Relaxed structures: Pt3Au

One point defect at a time was put into Pt3Au: Au vacancy; C interstitial; B interstitial. The perfect cell has 36 atoms. Its lattice was held, and the atoms relaxed.

Pt3Au (R-3m), relaxed in r2SCAN:
{"group": "R-3m", "cell": {"a": 2.792, "c": 28.084}, "sites": [["Au", "3b", 0, 0, 0.5], ["Pt", "3a", 0, 0, 0], ["Pt", "6c", 0, 0, 0.2517]]}

Pt3Au (started in R-3m), relaxed in PBEsol (doubtful: it relaxed to a cell whose proportions differ from the given one's by over 8%):
{"group": "C2/m", "cell": {"a": 4.814, "b": 2.78, "c": 9.397, "beta": 99.83}, "sites": [["Au", "2d", 0, 0.5, 0.5], ["Pt", "2a", 0, 0, 0], ["Pt", "4i", 0.2489, 0.5, 0.2452]]}

A neutral Au vacancy in Pt3Au (R-3m), 36-atom cell, relaxed in r2SCAN:
{"group": "C2/m", "cell": {"a": 14.507, "b": 8.376, "c": 9.499, "beta": 99.77}, "sites": [["Au", "4h", 0, 0.3248, 0.5], ["Au", "4i", 0.1668, 0.5, 0.5007], ["Au", "8j", 0.1623, 0.1623, 0.4998], ["Pt", "2b", 0, 0.5, 0], ["Pt", "4g", 0, 0.1663, 0], ["Pt", "4i", 0.0815, 0, 0.2476], ["Pt", "4i", 0.0835, 0.5, 0.7541], ["Pt", "4i", 0.1665, 0, 0.9986], ["Pt", "4i", 0.2493, 0, 0.7528], ["Pt", "8j", 0.0824, 0.164, 0.7516], ["Pt", "8j", 0.0827, 0.3321, 0.2464], ["Pt", "8j", 0.1668, 0.3335, 0.0007], ["Pt", "8j", 0.2496, 0.1669, 0.2458]]}

A neutral Au vacancy in Pt3Au (R-3m), 36-atom cell, relaxed in PBEsol (doubtful: it relaxed to a cell whose proportions differ from the given one's by over 8%):
{"group": "C2/m", "cell": {"a": 14.443, "b": 8.339, "c": 9.397, "beta": 99.83}, "sites": [["Au", "4h", 0, 0.3253, 0.5], ["Au", "4i", 0.1667, 0.5, 0.5], ["Au", "8j", 0.1626, 0.1626, 0.4999], ["Pt", "2b", 0, 0.5, 0], ["Pt", "4g", 0, 0.1663, 0], ["Pt", "4i", 0.0815, 0, 0.248], ["Pt", "4i", 0.0835, 0.5, 0.7533], ["Pt", "4i", 0.1665, 0, 0.9991], ["Pt", "4i", 0.2495, 0, 0.7532], ["Pt", "8j", 0.0825, 0.164, 0.7514], ["Pt", "8j", 0.0826, 0.3321, 0.2464], ["Pt", "8j", 0.1667, 0.3335, 0.0002], ["Pt", "8j", 0.2495, 0.1669, 0.2465]]}

A neutral C interstitial in Pt3Au (R-3m), 36-atom cell, relaxed in r2SCAN:
37
Lattice="-8.3759 0 0 4.1879 7.2537 0 1.396 -0.806 -9.3613" pbc="T T T"
Pt -5.548 1.591 -9.337
Pt -2.753 1.591 -9.333
Pt 0.039 1.614 -9.348
Pt -1.337 3.996 -9.347
Pt 1.413 3.995 -9.348
Pt 0.038 6.424 -9.333
C 4.226 5.62 -8.154
Pt -5.524 -0.007 -7.024
Pt -2.778 -0.008 -7.029
Pt 0.04 0.038 -6.976
Pt -4.152 2.369 -7.024
Pt -1.362 2.393 -7.041
Pt 1.439 2.393 -7.035
Pt -2.702 4.784 -6.978
Pt 0.038 4.818 -7.041
Pt 2.779 4.782 -6.976
Au 0.037 3.203 -4.669
Au -6.935 0.789 -4.627
Au -4.152 0.785 -4.632
Au -1.365 0.791 -4.645
Au -5.547 3.194 -4.627
Au -2.754 3.195 -4.64
Au -4.148 5.619 -4.623
Au -1.352 5.623 -4.64
Au 1.424 5.623 -4.645
Pt -5.545 1.589 -2.253
Pt -2.752 1.595 -2.276
Pt 0.036 1.598 -2.284
Pt -4.144 4.005 -2.273
Pt -1.356 4.007 -2.285
Pt 1.426 4.006 -2.284
Pt -2.748 6.422 -2.273
Pt 0.034 6.422 -2.276
Pt 2.827 6.427 -2.304
Pt -8.3 0.002 -0.011
Pt -2.794 0.001 -0.009
Pt -5.548 4.769 -0.011

A neutral C interstitial in Pt3Au (R-3m), 36-atom cell, relaxed in PBEsol (doubtful: it relaxed to a cell whose proportions differ from the given one's by over 8%):
37
Lattice="-8.3387 0 0 4.1693 7.2215 0 1.3898 -0.8024 -9.2588" pbc="T T T"
Pt -5.523 1.584 -9.233
Pt -2.74 1.584 -9.23
Pt 0.039 1.606 -9.245
Pt -1.332 3.979 -9.244
Pt 1.408 3.978 -9.245
Pt 0.038 6.395 -9.23
C 4.207 5.595 -8.065
Pt -1.355 2.383 -6.961
Pt 1.433 2.382 -6.956
Pt 0.038 4.797 -6.961
Pt -5.5 -0.007 -6.944
Pt -2.765 -0.009 -6.947
Pt 0.04 0.04 -6.899
Pt -4.133 2.36 -6.944
Pt -2.687 4.761 -6.901
Pt 2.765 4.76 -6.899
Au -6.904 0.785 -4.577
Au -4.133 0.782 -4.582
Au -1.359 0.788 -4.593
Au -5.522 3.179 -4.577
Au -2.742 3.181 -4.59
Au 0.037 3.188 -4.617
Au -4.13 5.594 -4.577
Au -1.346 5.598 -4.59
Au 1.418 5.598 -4.593
Pt -2.74 1.589 -2.254
Pt 0.035 1.592 -2.261
Pt -4.125 3.988 -2.252
Pt -1.351 3.989 -2.262
Pt 1.419 3.988 -2.261
Pt -2.736 6.393 -2.252
Pt 0.034 6.393 -2.254
Pt 2.815 6.399 -2.279
Pt -5.521 1.583 -2.23
Pt -8.26 0.004 -0.012
Pt -2.784 0.003 -0.009
Pt -5.523 4.744 -0.012

A neutral B interstitial in Pt3Au (R-3m), 36-atom cell, relaxed in r2SCAN:
37
Lattice="-8.3759 0 0 4.1879 7.2537 0 1.396 -0.806 -9.3613" pbc="T T T"
Pt -5.55 1.593 -9.335
Pt -2.751 1.593 -9.331
Pt 0.038 1.606 -9.346
Pt -1.345 4 -9.344
Pt 1.42 4 -9.346
Pt 0.037 6.422 -9.331
B 4.225 5.62 -8.159
Pt -5.531 -0.012 -7.027
Pt -2.769 -0.013 -7.03
Pt 0.041 0.052 -6.954
Pt -4.152 2.378 -7.027
Pt -1.364 2.391 -7.049
Pt 1.441 2.392 -7.044
Pt -2.69 4.777 -6.958
Pt 0.039 4.822 -7.049
Pt 2.768 4.775 -6.954
Au 0.037 3.203 -4.682
Au -6.932 0.79 -4.621
Au -4.152 0.785 -4.643
Au -1.367 0.79 -4.637
Au -5.546 3.19 -4.621
Au -2.753 3.193 -4.637
Au -4.149 5.619 -4.624
Au -1.35 5.624 -4.637
Au 1.424 5.625 -4.637
Pt -2.753 1.598 -2.281
Pt 0.034 1.603 -2.29
Pt -4.14 4.005 -2.278
Pt -1.355 4.006 -2.28
Pt 1.42 4.005 -2.29
Pt -2.747 6.418 -2.278
Pt 0.032 6.421 -2.281
Pt 2.828 6.427 -2.29
Pt -5.544 1.589 -2.247
Pt -8.282 0.013 -0.027
Pt -2.812 0.012 -0.024
Pt -5.549 4.748 -0.027

A neutral B interstitial in Pt3Au (R-3m), 36-atom cell, relaxed in PBEsol (doubtful: it relaxed to a cell whose proportions differ from the given one's by over 8%):
37
Lattice="-8.3387 0 0 4.1693 7.2215 0 1.3898 -0.8024 -9.2588" pbc="T T T"
Pt -5.525 1.585 -9.231
Pt -2.739 1.585 -9.228
Pt 0.039 1.598 -9.242
Pt -1.339 3.983 -9.241
Pt 1.415 3.982 -9.242
Pt 0.037 6.394 -9.228
B 4.207 5.595 -8.07
Pt -1.357 2.381 -6.966
Pt 1.435 2.381 -6.961
Pt 0.039 4.799 -6.966
Pt -5.507 -0.012 -6.947
Pt -2.756 -0.014 -6.949
Pt 0.041 0.055 -6.877
Pt -4.133 2.368 -6.947
Pt -2.673 4.753 -6.88
Pt 2.752 4.751 -6.877
Au -6.901 0.786 -4.572
Au -4.134 0.782 -4.592
Au -1.362 0.786 -4.585
Au -5.521 3.176 -4.572
Au -2.741 3.178 -4.586
Au 0.036 3.189 -4.627
Au -4.131 5.595 -4.579
Au -1.344 5.599 -4.586
Au 1.418 5.601 -4.585
Pt -2.741 1.592 -2.258
Pt 0.033 1.597 -2.268
Pt -4.122 3.988 -2.258
Pt -1.35 3.989 -2.256
Pt 1.413 3.987 -2.268
Pt -2.735 6.39 -2.258
Pt 0.031 6.392 -2.258
Pt 2.816 6.398 -2.266
Pt -5.52 1.582 -2.226
Pt -8.241 0.015 -0.029
Pt -2.804 0.014 -0.025
Pt -5.524 4.722 -0.029
